Relaxed structures: Cd3S2Se

In Cd3S2Se, one S atom in 8 (site 2 of 2) was replaced by Cl or As. All runs used one cell of 24 atoms, in which the atoms and the lattice relaxed.

Cd3S2Se (P3m1), relaxed in BLYP (our DFT code):
{"group": "P3m1", "cell": {"a": 4.334, "c": 10.625}, "sites": [["Cd", "1a", 0, 0, 0.991], ["Cd", "1b", "1/3", "2/3", 0.3419], ["Cd", "1c", "2/3", "1/3", 0.6666], ["S", "1a", 0, 0, 0.7451], ["S", "1c", "2/3", "1/3", 0.4203], ["Se", "1b", "1/3", "2/3", 0.0851]]}

Cd3S2Se (P3m1), relaxed in r2SCAN+D3(BJ)-ATM (our DFT code):
{"group": "P3m1", "cell": {"a": 4.198, "c": 10.295}, "sites": [["Cd", "1a", 0, 0, 0.9904], ["Cd", "1b", "1/3", "2/3", 0.3424], ["Cd", "1c", "2/3", "1/3", 0.6668], ["S", "1a", 0, 0, 0.7445], ["S", "1c", "2/3", "1/3", 0.4202], ["Se", "1b", "1/3", "2/3", 0.0857]]}

Cl substituting for S (site 2 of 2) in Cd3S2Se (P3m1), 1 in 8, relaxed in r2SCAN (our DFT code):
{"group": "P3m1", "cell": {"a": 8.505, "c": 10.4}, "sites": [["Cd", "1a", 0, 0, 0.3106], ["Cd", "1b", "1/3", "2/3", 0.6602], ["Cd", "1c", "2/3", "1/3", 0.0094], ["Cd", "3d", 0.168, 0.3361, 0.0106], ["Cd", "3d", 0.3579, 0.179, 0.6644], ["Cd", "3d", 0.5013, 0.0027, 0.3308], ["Cl", "1a", 0, 0, 0.5785], ["S", "1c", "2/3", "1/3", 0.2545], ["S", "3d", 0.0029, 0.5015, 0.5781], ["S", "3d", 0.1677, 0.3354, 0.2566], ["Se", "1b", "1/3", "2/3", 0.9152], ["Se", "3d", 0.3315, 0.1657, 0.9168]]}

Cl substituting for S (site 2 of 2) in Cd3S2Se (P3m1), 1 in 8, relaxed in PBEsol (VASP):
{"group": "P3m1", "cell": {"a": 8.437, "c": 10.326}, "sites": [["Cd", "1a", 0, 0, 0.3113], ["Cd", "1b", "1/3", "2/3", 0.6602], ["Cd", "1c", "2/3", "1/3", 0.0088], ["Cd", "3d", 0.1681, 0.3361, 0.0111], ["Cd", "3d", 0.3576, 0.1788, 0.6642], ["Cd", "3d", 0.5015, 0.0031, 0.3307], ["Cl", "1a", 0, 0, 0.5786], ["S", "1c", "2/3", "1/3", 0.2539], ["S", "3d", 0.0032, 0.5016, 0.5778], ["S", "3d", 0.1678, 0.3357, 0.2568], ["Se", "1b", "1/3", "2/3", 0.9151], ["Se", "3d", 0.3311, 0.1655, 0.9168]]}

Cl substituting for S (site 2 of 2) in Cd3S2Se (P3m1), 1 in 8, relaxed in BLYP (our DFT code):
{"group": "P3m1", "cell": {"a": 8.752, "c": 10.714}, "sites": [["Cd", "1a", 0, 0, 0.3089], ["Cd", "1b", "1/3", "2/3", 0.6608], ["Cd", "1c", "2/3", "1/3", 0.0105], ["Cd", "3d", 0.168, 0.3361, 0.0091], ["Cd", "3d", 0.3605, 0.1803, 0.666], ["Cd", "3d", 0.5012, 0.0024, 0.3313], ["Cl", "1a", 0, 0, 0.5788], ["S", "1c", "2/3", "1/3", 0.2547], ["S", "3d", 0.0022, 0.5011, 0.5783], ["S", "3d", 0.1675, 0.3351, 0.255], ["Se", "1b", "1/3", "2/3", 0.9154], ["Se", "3d", 0.3324, 0.1662, 0.9173]]}

Cl substituting for S (site 2 of 2) in Cd3S2Se (P3m1), 1 in 8, relaxed in r2SCAN+D3(BJ)-ATM (our DFT code):
{"group": "P3m1", "cell": {"a": 8.47, "c": 10.354}, "sites": [["Cd", "1a", 0, 0, 0.3113], ["Cd", "1b", "1/3", "2/3", 0.6601], ["Cd", "1c", "2/3", "1/3", 0.009], ["Cd", "3d", 0.168, 0.3361, 0.011], ["Cd", "3d", 0.3572, 0.1786, 0.664], ["Cd", "3d", 0.5014, 0.0029, 0.3306], ["Cl", "1a", 0, 0, 0.5785], ["S", "1c", "2/3", "1/3", 0.2543], ["S", "3d", 0.003, 0.5015, 0.578], ["S", "3d", 0.1677, 0.3354, 0.257], ["Se", "1b", "1/3", "2/3", 0.9152], ["Se", "3d", 0.3312, 0.1656, 0.9166]]}

As substituting for S (site 2 of 2) in Cd3S2Se (P3m1), 1 in 8, spin-polarized, relaxed in r2SCAN (our DFT code):
{"group": "P3m1", "cell": {"a": 8.418, "c": 10.461}, "sites": [["As", "1a", 0, 0, 0.5762], ["Cd", "1a", 0, 0, 0.3295], ["Cd", "1b", "1/3", "2/3", 0.6558], ["Cd", "1c", "2/3", "1/3", 0.0198], ["Cd", "3d", 0.0029, 0.5014, 0.3334], ["Cd", "3d", 0.1676, 0.3353, 0.0078], ["Cd", "3d", 0.3373, 0.1686, 0.6629], ["S", "1c", "2/3", "1/3", 0.2609], ["S", "3d", 0.1681, 0.3363, 0.2501], ["S", "3d", 0.5002, 0.0004, 0.5786], ["Se", "1b", "1/3", "2/3", 0.9091], ["Se", "3d", 0.3377, 0.1688, 0.9168]]}

As substituting for S (site 2 of 2) in Cd3S2Se (P3m1), 1 in 8, spin-polarized, relaxed in PBEsol (VASP):
{"group": "P3m1", "cell": {"a": 8.355, "c": 10.377}, "sites": [["As", "1a", 0, 0, 0.5769], ["Cd", "1a", 0, 0, 0.33], ["Cd", "1b", "1/3", "2/3", 0.6553], ["Cd", "1c", "2/3", "1/3", 0.0206], ["Cd", "3d", 0.0031, 0.5016, 0.3337], ["Cd", "3d", 0.1675, 0.3349, 0.008], ["Cd", "3d", 0.3367, 0.1684, 0.6618], ["S", "1c", "2/3", "1/3", 0.2616], ["S", "3d", 0.1679, 0.3359, 0.2504], ["S", "3d", 0.5002, 0.0004, 0.5788], ["Se", "1b", "1/3", "2/3", 0.9091], ["Se", "3d", 0.3381, 0.169, 0.9162]]}

As substituting for S (site 2 of 2) in Cd3S2Se (P3m1), 1 in 8, spin-polarized, relaxed in BLYP (our DFT code):
{"group": "P3m1", "cell": {"a": 8.676, "c": 10.738}, "sites": [["As", "1a", 0, 0, 0.577], ["Cd", "1a", 0, 0, 0.3309], ["Cd", "1b", "1/3", "2/3", 0.6566], ["Cd", "1c", "2/3", "1/3", 0.0174], ["Cd", "3d", 0.0025, 0.5013, 0.3328], ["Cd", "3d", 0.1675, 0.3351, 0.0079], ["Cd", "3d", 0.3372, 0.1686, 0.6622], ["S", "1c", "2/3", "1/3", 0.2593], ["S", "3d", 0.0002, 0.5001, 0.5786], ["S", "3d", 0.1682, 0.3363, 0.2505], ["Se", "1b", "1/3", "2/3", 0.9108], ["Se", "3d", 0.3369, 0.1684, 0.9173]]}

As substituting for S (site 2 of 2) in Cd3S2Se (P3m1), 1 in 8, spin-polarized, relaxed in r2SCAN+D3(BJ)-ATM (our DFT code):
{"group": "P3m1", "cell": {"a": 8.383, "c": 10.422}, "sites": [["As", "1a", 0, 0, 0.5762], ["Cd", "1a", 0, 0, 0.3294], ["Cd", "1b", "1/3", "2/3", 0.6555], ["Cd", "1c", "2/3", "1/3", 0.0204], ["Cd", "3d", 0.003, 0.5015, 0.3336], ["Cd", "3d", 0.1676, 0.3352, 0.0077], ["Cd", "3d", 0.3372, 0.1686, 0.6628], ["S", "1c", "2/3", "1/3", 0.2614], ["S", "3d", 0.168, 0.336, 0.2501], ["S", "3d", 0.5002, 0.0005, 0.5786], ["Se", "1b", "1/3", "2/3", 0.9089], ["Se", "3d", 0.338, 0.169, 0.9165]]}
